Relaxed structures: HfWO4

Films of HfWO4 were cut with (100) or (110) faces. Each has the bulk's composition, and bare surfaces. Indices refer to the conventional cell of the ordered crystal (I41md). On the tetragonal axes of the simpler crystal in which Hf and W aren't told apart, (100) is of the type {110} and (110) is of the type {100}. The in-plane lattice was held at the bulk's, and all atoms relaxed.

HfWO4 (I41md), relaxed in r2SCAN+rVV10:
{"group": "I4_1md", "cell": {"a": 6.818, "c": 6.081}, "sites": [["Hf", "4a", 0, 0, 0.746], ["O", "8b", 0, 0.2819, 0.2685], ["O", "8b", 0, 0.3019, 0.7426], ["W", "4a", 0, 0, 0.2317]]}

The (100) surface of HfWO4 (I41md), 10.2 Å film, relaxed in r2SCAN:
36
Lattice="6.8337 0 0 0 6.0928 0 0 0 22.7767" pbc="T T F"
O 3.417 0.157 6.668
O 3.417 3.025 6.667
O 1.294 4.557 7.707
O 5.539 4.557 7.707
W 3.417 1.631 7.822
O 1.464 1.421 7.88
O 5.37 1.421 7.88
Hf 3.417 4.691 7.855
W 0 0.032 8.029
Hf 0 2.956 8.12
O 3.417 0.059 9.303
O 3.417 3 9.366
O 0 6.007 9.855
O 0 3.081 10.036
Hf 0 1.435 11.388
O 2.066 1.569 11.388
O 4.768 1.569 11.388
W 3.417 3.115 11.388
O 1.958 4.437 11.388
O 4.876 4.437 11.388
W 0 4.695 11.388
Hf 3.417 6.082 11.388
O 0 3.081 12.74
O 0 6.007 12.922
O 3.417 3 13.411
O 3.417 0.059 13.474
W 0 0.032 14.748
Hf 0 2.956 14.657
O 1.464 1.421 14.897
O 5.37 1.421 14.897
Hf 3.417 4.691 14.922
W 3.417 1.631 14.955
O 1.294 4.557 15.07
O 5.539 4.557 15.07
O 3.417 0.157 16.109
O 3.417 3.025 16.11

The (100) surface of HfWO4 (I41md), 10.2 Å film, relaxed in PBEsol:
36
Lattice="6.8183 0 0 0 6.0734 0 0 0 22.7767" pbc="T T F"
O 3.409 0.161 6.67
O 3.409 3.025 6.67
O 1.286 4.553 7.705
O 5.532 4.553 7.705
W 3.409 1.63 7.842
O 1.46 1.402 7.898
O 5.359 1.402 7.898
Hf 3.409 4.679 7.853
W 0 0.032 8.035
Hf 0 2.949 8.129
O 3.409 0.062 9.307
O 3.409 2.984 9.376
O 0 5.975 9.867
O 0 3.08 10.044
Hf 0 1.426 11.388
O 2.061 1.573 11.388
O 4.758 1.573 11.388
W 3.409 3.103 11.388
O 1.952 4.415 11.388
O 4.866 4.415 11.388
W 0 4.672 11.388
Hf 3.409 6.059 11.388
O 0 3.08 12.733
O 0 5.975 12.91
O 3.409 2.984 13.401
O 3.409 0.062 13.47
Hf 0 2.949 14.648
W 0 0.032 14.742
O 1.46 1.402 14.879
O 5.359 1.402 14.879
W 3.409 1.63 14.935
Hf 3.409 4.679 14.924
O 1.286 4.553 15.071
O 5.532 4.553 15.071
O 3.409 0.161 16.106
O 3.409 3.025 16.107

The (100) surface of HfWO4 (I41md), 10.2 Å film, relaxed in r2SCAN+rVV10:
36
Lattice="6.8184 0 0 0 6.0804 0 0 0 22.7767" pbc="T T F"
O 3.409 0.158 6.674
O 3.409 3.021 6.672
O 1.293 4.546 7.712
O 5.526 4.546 7.712
W 3.409 1.63 7.831
O 1.463 1.415 7.894
O 5.355 1.415 7.894
Hf 3.409 4.681 7.863
W 0 0.03 8.033
Hf 0 2.947 8.125
O 3.409 0.061 9.309
O 3.409 2.997 9.37
O 0 5.995 9.858
O 0 3.077 10.039
Hf 0 1.432 11.388
O 2.061 1.568 11.388
O 4.757 1.568 11.388
W 3.409 3.109 11.388
O 1.952 4.428 11.388
O 4.866 4.428 11.388
W 0 4.687 11.388
Hf 3.409 6.068 11.388
O 0 3.077 12.738
O 0 5.995 12.919
O 3.409 2.997 13.406
O 3.409 0.061 13.468
W 0 0.03 14.743
Hf 0 2.947 14.652
O 1.463 1.415 14.882
O 5.355 1.415 14.882
W 3.409 1.63 14.946
Hf 3.409 4.681 14.913
O 1.293 4.546 15.064
O 5.526 4.546 15.064
O 3.409 0.158 16.103
O 3.409 3.021 16.105

The (110) surface of HfWO4 (I41md), 9.6 Å film, relaxed in r2SCAN:
24
Lattice="5.7123 0.0024 0 -2.4652 5.153 0 0 0 22.3238" pbc="T T F"
O 5.276 0.349 6.403
O 1.168 2.847 6.413
W 0.678 1.381 7.397
Hf 2.351 3.944 7.685
O 2.394 2.026 8.502
O -1.65 4.685 8.452
O -0.399 1.929 8.883
O 1.114 4.75 8.919
W 3.651 1.458 9.927
Hf -0.52 3.846 10.006
O 1.988 0.606 10.877
O 3.433 3.111 11.029
O 4.665 0.535 11.295
O 0.755 3.182 11.446
Hf 0.713 1.269 12.318
W 2.418 4.034 12.397
O 2.347 2.174 13.405
O -1.631 4.506 13.441
O 1.161 4.602 13.822
O -0.417 2.108 13.872
Hf 3.583 1.368 14.639
W -0.555 3.957 14.927
O 2.4 0.271 15.911
O 4.044 2.925 15.921

The (110) surface of HfWO4 (I41md), 9.6 Å film, relaxed in PBEsol:
24
Lattice="5.6979 0 0 -2.4611 5.139 0 0 0 22.3238" pbc="T T F"
O 1.245 2.799 6.363
O 5.156 0.465 6.517
W 0.701 1.427 7.497
Hf 2.324 3.952 7.663
O -1.554 4.63 8.325
O 2.384 1.966 8.487
O -0.443 1.842 8.925
O 1.158 4.729 8.999
W 3.618 1.453 9.949
Hf -0.514 3.843 9.975
O 1.956 0.583 10.867
O 3.391 3.145 10.957
O 4.621 0.576 11.366
O 0.725 3.152 11.457
Hf 0.717 1.273 12.349
W 2.388 4.022 12.375
O 2.389 2.16 13.325
O -1.674 4.412 13.399
O 1.153 4.536 13.837
O -0.324 2.06 13.999
Hf 3.555 1.383 14.661
W -0.53 3.996 14.827
O 3.926 3.035 15.807
O 2.475 0.229 15.961

The (110) surface of HfWO4 (I41md), 9.6 Å film, relaxed in r2SCAN+rVV10:
24
Lattice="5.6998 0.0029 0 -2.4593 5.142 0 0 0 22.3238" pbc="T T F"
O 5.255 0.351 6.411
O 1.159 2.846 6.418
W 0.677 1.377 7.401
Hf 2.348 3.933 7.69
O 2.39 2.015 8.501
O -1.639 4.677 8.452
O -0.39 1.925 8.892
O 1.117 4.737 8.929
W 3.644 1.455 9.927
Hf -0.519 3.837 10.008
O 1.98 0.608 10.873
O 3.421 3.107 11.026
O 4.651 0.536 11.298
O 0.751 3.179 11.451
Hf 0.711 1.266 12.316
W 2.414 4.026 12.397
O 2.347 2.166 13.395
O -1.619 4.496 13.432
O 1.16 4.586 13.823
O -0.41 2.106 13.871
Hf 3.578 1.362 14.634
W -0.553 3.948 14.923
O 2.389 0.276 15.905
O 4.025 2.922 15.913
